HfVSe2Te2 (P3m1)

This crystal was modelled from HfTiSe2Te2 (P3m1; itself made from HfSe2 by substitution) by replacing Ti by V.

The geometry is from r2SCAN+D3(BJ) (VASP, 500 eV cutoff) under symmetry constraints. Single-point runs followed with MGGAC (VASP). Values from rev-vdW-DF2 (VASP) follow a separate relaxation.

Computing times, on virtual CPUs of a shared Intel Xeon server
Method | k-points | One run
r2SCAN+D3(BJ) (VASP) | 10×10×1 | not given
r2SCAN+D3(BJ) (GPAW) | 10×10×1 | 37 min on 8 CPUs
rev-vdW-DF2 (VASP) | 10×10×1 | not given
MGGAC (VASP) | 10×10×1 | not given
PBEsol+DMFT (w2dynamics) | 10×10×2 | not given
One run is the wall time to compute the 12-atom cell from scratch, at fixed geometry with those k-points, plus any analysis of its bands, orbitals and charges, which differs between methods. DMFT's k-points and times are for primitive cells, which can have fewer atoms, and one run covers its bands and all the iterations of its loop.

A machine-learned potential finds that this structure, once disturbed, distorts and gains at least 7 meV per atom. r2SCAN+D3(BJ) tends to overstate a metal's moments. MGGAC is a meta-GGA whose exchange comes from a model hole and depends on the kinetic energy density alone. The density of states is a broadened average over interpolated bands, and can be 20% or more from the value at the Fermi level itself. The spins were started parallel, and another order may lie lower.

The crystal is trigonal, P3m1 (No. 156), with a = 3.719 Å, c = 25.533 Å. Its sites are V 1a (0, 0, 0.0084), 1a (0, 0, 0.7679); Se 1c (2/3, 1/3, 0.1771), 1b (1/3, 2/3, 0.0589), 1b (1/3, 2/3, 0.2998), 1b (1/3, 2/3, 0.8187); Te 1c (2/3, 1/3, 0.4247), 1c (2/3, 1/3, 0.6993), 1b (1/3, 2/3, 0.5700), 1c (2/3, 1/3, 0.9394); Hf 1a (0, 0, 0.2382), 1a (0, 0, 0.4975).

Method | Formation energy (eV/atom) | Spin moment per atom (μB) | Volume per atom (Å³) | Density of states within 0.4 eV of E_F (states/eV per atom)
r2SCAN+D3(BJ) | −0.920 | 0.20 | 25.48 | 0.45
rev-vdW-DF2 | −0.759 | 0.19 | 24.83 | 0.57
MGGAC | n/a | 0.20 | n/a | 0.36

It has no band gap in r2SCAN+D3(BJ), and the states at the Fermi level are mainly V d. The hybrid HSE06+D3(BJ) in the program VASP has no result, as it failed a test of convergence. Dynamical mean-field theory (PBEsol+DMFT in w2dynamics; U = 4.9 eV and J = 0.64 eV on V d; a static U of 3 eV on Se p and 2 eV on Te p) describes the paramagnet at 600 K. Such results depend on U and J, and some true Mott insulators stay metals. The paramagnet is a metal whose quasiparticles are damped, so its mass enhancement is rough. It has a mass enhancement of 2.3 and unscreened d moments of up to 1.4 μB.